Relaxed structures: Ag3GaBi3S8

One point defect at a time was put into Ag3GaBi3S8: Bi vacancy; Ag interstitial. The perfect cell has 30 atoms. Its lattice was held, and the atoms relaxed.

A neutral Bi vacancy in Ag3GaBi3S8 (R-3m), 30-atom cell, relaxed in r2SCAN:
{"group": "C2/m", "cell": {"a": 13.572, "b": 7.836, "c": 13.384, "beta": 109.75}, "sites": [["Ag", "4i", 0.2488, 0.5, 0.739], ["Ag", "8j", 0.0008, 0.2405, 0.7398], ["Bi", "2b", 0, 0.5, 0], ["Bi", "4e", 0.25, 0.25, 0], ["Bi", "4f", 0.25, 0.25, 0.5], ["Ga", "2a", 0, 0, 0], ["Ga", "2d", 0, 0.5, 0.5], ["S", "4i", 0.1099, 0, 0.8813], ["S", "4i", 0.1128, 0.5, 0.3781], ["S", "4i", 0.1204, 0, 0.3791], ["S", "4i", 0.1217, 0.5, 0.8702], ["S", "8j", 0.115, 0.2208, 0.1213], ["S", "8j", 0.1167, 0.289, 0.6194]]}

A neutral Bi vacancy in Ag3GaBi3S8 (R-3m), 30-atom cell, relaxed in PBEsol:
{"group": "C2/m", "cell": {"a": 13.454, "b": 7.768, "c": 13.114, "beta": 110.0}, "sites": [["Ag", "4i", 0.2497, 0.5, 0.7399], ["Ag", "8j", 0.001, 0.2428, 0.7413], ["Bi", "2b", 0, 0.5, 0], ["Bi", "4e", 0.25, 0.25, 0], ["Bi", "4f", 0.25, 0.25, 0.5], ["Ga", "2a", 0, 0, 0], ["Ga", "2d", 0, 0.5, 0.5], ["S", "4i", 0.1082, 0, 0.8783], ["S", "4i", 0.1106, 0.5, 0.3755], ["S", "4i", 0.1193, 0, 0.3736], ["S", "4i", 0.1208, 0.5, 0.8661], ["S", "8j", 0.1157, 0.2201, 0.1246], ["S", "8j", 0.1168, 0.2878, 0.6219]]}

A neutral Ag interstitial in Ag3GaBi3S8 (R-3m), 30-atom cell, relaxed in r2SCAN:
{"group": "C2/m", "cell": {"a": 13.572, "b": 7.836, "c": 13.384, "beta": 109.75}, "sites": [["Ag", "2a", 0, 0, 0], ["Ag", "2c", 0, 0, 0.5], ["Ag", "2d", 0, 0.5, 0.5], ["Ag", "4e", 0.25, 0.25, 0], ["Ag", "4f", 0.25, 0.25, 0.5], ["Bi", "4i", 0.247, 0.5, 0.2481], ["Bi", "8j", 0.001, 0.2467, 0.2526], ["Ga", "4i", 0.2378, 0.5, 0.769], ["S", "4i", 0.1115, 0, 0.3913], ["S", "4i", 0.1257, 0.5, 0.3824], ["S", "4i", 0.1287, 0, 0.8783], ["S", "4i", 0.1356, 0.5, 0.8797], ["S", "8j", 0.134, 0.2159, 0.1346], ["S", "8j", 0.1447, 0.2848, 0.6373]]}

A neutral Ag interstitial in Ag3GaBi3S8 (R-3m), 30-atom cell, relaxed in PBEsol:
{"group": "C2/m", "cell": {"a": 13.454, "b": 7.768, "c": 13.114, "beta": 110.0}, "sites": [["Ag", "2a", 0, 0, 0], ["Ag", "2c", 0, 0, 0.5], ["Ag", "2d", 0, 0.5, 0.5], ["Ag", "4e", 0.25, 0.25, 0], ["Ag", "4f", 0.25, 0.25, 0.5], ["Bi", "4i", 0.2478, 0.5, 0.2487], ["Bi", "8j", 0.0011, 0.2472, 0.2524], ["Ga", "4i", 0.238, 0.5, 0.7667], ["S", "4i", 0.1154, 0, 0.3947], ["S", "4i", 0.1271, 0.5, 0.3856], ["S", "4i", 0.1298, 0, 0.8826], ["S", "4i", 0.1364, 0.5, 0.8816], ["S", "8j", 0.1337, 0.2161, 0.1321], ["S", "8j", 0.1424, 0.2844, 0.6326]]}
